Relaxed structures: W5MoAl2

In W5MoAl2, one Al atom in 8 was replaced by Ge or Sn. All runs used one cell of 32 atoms, in which the atoms and the lattice relaxed.

W5MoAl2 (P-4m2), relaxed in BEEF-vdW (VASP):
{"group": "P-4m2", "cell": {"a": 5.012, "c": 4.976}, "sites": [["Al", "2g", 0, 0.5, 0.252], ["Mo", "1d", 0, 0, 0.5], ["W", "1a", 0, 0, 0], ["W", "4k", 0.2502, 0.5, 0.7517]]}

Ge substituting for Al in W5MoAl2 (P-4m2), 1 in 8, relaxed in r2SCAN (our DFT code):
{"group": "Imm2", "cell": {"a": 9.952, "b": 9.952, "c": 9.894}, "sites": [["Al", "2a", 0, 0, 0.3759], ["Al", "2b", 0, 0.5, 0.376], ["Al", "2b", 0, 0.5, 0.8759], ["Al", "8e", 0.25, 0.25, 0.1241], ["Ge", "2a", 0, 0, 0.8761], ["Mo", "4c", 0.2495, 0.5, 0.9998], ["Mo", "4c", 0.2498, 0.5, 0.5001], ["W", "4c", 0.2494, 0.5, 0.2497], ["W", "4c", 0.2495, 0.5, 0.7501], ["W", "4d", 0, 0.1253, 0.6254], ["W", "4d", 0, 0.1253, 0.1261], ["W", "4d", 0, 0.375, 0.6253], ["W", "4d", 0, 0.375, 0.1262], ["W", "8e", 0.1248, 0.2495, 0.3743], ["W", "8e", 0.1252, 0.2503, 0.8743]]}

Ge substituting for Al in W5MoAl2 (P-4m2), 1 in 8, relaxed in PBEsol (our DFT code):
{"group": "Imm2", "cell": {"a": 9.915, "b": 9.915, "c": 9.854}, "sites": [["Al", "2a", 0, 0, 0.3759], ["Al", "2b", 0, 0.5, 0.376], ["Al", "2b", 0, 0.5, 0.8759], ["Al", "8e", 0.25, 0.25, 0.1241], ["Ge", "2a", 0, 0, 0.8762], ["Mo", "4c", 0.2495, 0.5, 0.9999], ["Mo", "4c", 0.2498, 0.5, 0.5], ["W", "4c", 0.2494, 0.5, 0.2497], ["W", "4c", 0.2495, 0.5, 0.7501], ["W", "4d", 0, 0.1252, 0.6254], ["W", "4d", 0, 0.1253, 0.126], ["W", "4d", 0, 0.375, 0.6253], ["W", "4d", 0, 0.375, 0.1261], ["W", "8e", 0.1248, 0.2495, 0.3743], ["W", "8e", 0.1251, 0.2503, 0.8743]]}

Ge substituting for Al in W5MoAl2 (P-4m2), 1 in 8, relaxed in BEEF-vdW (VASP):
{"group": "Imm2", "cell": {"a": 10.019, "b": 10.02, "c": 9.954}, "sites": [["Al", "2a", 0, 0, 0.376], ["Al", "2b", 0, 0.5, 0.3761], ["Al", "2b", 0, 0.5, 0.876], ["Al", "8e", 0.25, 0.25, 0.6241], ["Ge", "2a", 0, 0, 0.8762], ["Mo", "4c", 0.2495, 0.5, 0.9999], ["Mo", "4c", 0.2498, 0.5, 0.5001], ["W", "4c", 0.2492, 0.5, 0.2497], ["W", "4c", 0.2494, 0.5, 0.7501], ["W", "4d", 0, 0.1253, 0.6253], ["W", "4d", 0, 0.1253, 0.1263], ["W", "4d", 0, 0.375, 0.6253], ["W", "4d", 0, 0.375, 0.1263], ["W", "8e", 0.1248, 0.2494, 0.3742], ["W", "8e", 0.1252, 0.2505, 0.8742]]}

Ge substituting for Al in W5MoAl2 (P-4m2), 1 in 8, relaxed in HSE06 (our DFT code):
{"group": "Imm2", "cell": {"a": 9.927, "b": 9.927, "c": 9.865}, "sites": [["Al", "2a", 0, 0, 0.3761], ["Al", "2b", 0, 0.5, 0.3762], ["Al", "2b", 0, 0.5, 0.8761], ["Al", "8e", 0.25, 0.25, 0.6239], ["Ge", "2a", 0, 0, 0.8764], ["Mo", "4c", 0.2495, 0.5, 0.9998], ["Mo", "4c", 0.2499, 0.5, 0.5001], ["W", "4c", 0.2494, 0.5, 0.2497], ["W", "4c", 0.2495, 0.5, 0.7501], ["W", "4d", 0, 0.1253, 0.6255], ["W", "4d", 0, 0.1253, 0.1261], ["W", "4d", 0, 0.375, 0.6253], ["W", "4d", 0, 0.3751, 0.1262], ["W", "8e", 0.1248, 0.2495, 0.3742], ["W", "8e", 0.1252, 0.2503, 0.8742]]}

Sn substituting for Al in W5MoAl2 (P-4m2), 1 in 8, relaxed in r2SCAN (our DFT code):
{"group": "Imm2", "cell": {"a": 9.989, "b": 9.993, "c": 9.935}, "sites": [["Al", "2a", 0, 0, 0.3761], ["Al", "2b", 0, 0.5, 0.376], ["Al", "2b", 0, 0.5, 0.8758], ["Al", "8e", 0.25, 0.25, 0.1241], ["Mo", "4c", 0.2452, 0.5, 0.5009], ["Mo", "4c", 0.2494, 0.5, 0.9996], ["Sn", "2a", 0, 0, 0.8764], ["W", "4c", 0.2447, 0.5, 0.2487], ["W", "4c", 0.2495, 0.5, 0.7503], ["W", "4d", 0, 0.1262, 0.1312], ["W", "4d", 0, 0.1262, 0.6207], ["W", "4d", 0, 0.3752, 0.6254], ["W", "4d", 0, 0.3753, 0.1261], ["W", "8e", 0.1246, 0.2496, 0.3743], ["W", "8e", 0.126, 0.2551, 0.8741]]}

Sn substituting for Al in W5MoAl2 (P-4m2), 1 in 8, relaxed in PBEsol (our DFT code):
{"group": "Imm2", "cell": {"a": 9.951, "b": 9.955, "c": 9.895}, "sites": [["Al", "2a", 0, 0, 0.3762], ["Al", "2b", 0, 0.5, 0.3761], ["Al", "2b", 0, 0.5, 0.8759], ["Al", "8e", 0.25, 0.25, 0.124], ["Mo", "4c", 0.2451, 0.5, 0.5009], ["Mo", "4c", 0.2494, 0.5, 0.9997], ["Sn", "2a", 0, 0, 0.8764], ["W", "4c", 0.2447, 0.5, 0.2487], ["W", "4c", 0.2495, 0.5, 0.7502], ["W", "4d", 0, 0.1261, 0.1312], ["W", "4d", 0, 0.1262, 0.6207], ["W", "4d", 0, 0.3752, 0.6253], ["W", "4d", 0, 0.3753, 0.126], ["W", "8e", 0.1246, 0.2496, 0.3744], ["W", "8e", 0.1259, 0.2552, 0.8742]]}

Sn substituting for Al in W5MoAl2 (P-4m2), 1 in 8, relaxed in BEEF-vdW (VASP):
{"group": "Imm2", "cell": {"a": 10.057, "b": 10.061, "c": 9.996}, "sites": [["Al", "2a", 0, 0, 0.3762], ["Al", "2b", 0, 0.5, 0.3761], ["Al", "2b", 0, 0.5, 0.876], ["Al", "8e", 0.25, 0.2499, 0.124], ["Mo", "4c", 0.2451, 0.5, 0.5009], ["Mo", "4c", 0.2494, 0.5, 0.9997], ["Sn", "2a", 0, 0, 0.8765], ["W", "4c", 0.2444, 0.5, 0.2487], ["W", "4c", 0.2495, 0.5, 0.7503], ["W", "4d", 0, 0.1261, 0.1315], ["W", "4d", 0, 0.1262, 0.6205], ["W", "4d", 0, 0.3752, 0.6254], ["W", "4d", 0, 0.3753, 0.1261], ["W", "8e", 0.1246, 0.2496, 0.3743], ["W", "8e", 0.1259, 0.2554, 0.8741]]}

Sn substituting for Al in W5MoAl2 (P-4m2), 1 in 8, relaxed in HSE06 (our DFT code):
{"group": "Imm2", "cell": {"a": 9.964, "b": 9.967, "c": 9.906}, "sites": [["Al", "2a", 0, 0, 0.3763], ["Al", "2b", 0, 0.5, 0.3762], ["Al", "2b", 0, 0.5, 0.876], ["Al", "8e", 0.25, 0.2499, 0.1239], ["Mo", "4c", 0.2453, 0.5, 0.5009], ["Mo", "4c", 0.2494, 0.5, 0.9996], ["Sn", "2a", 0, 0, 0.8766], ["W", "4c", 0.2447, 0.5, 0.2487], ["W", "4c", 0.2495, 0.5, 0.7503], ["W", "4d", 0, 0.1261, 0.1312], ["W", "4d", 0, 0.1262, 0.6208], ["W", "4d", 0, 0.3753, 0.6254], ["W", "4d", 0, 0.3753, 0.1261], ["W", "8e", 0.1246, 0.2495, 0.3743], ["W", "8e", 0.126, 0.2551, 0.8741]]}
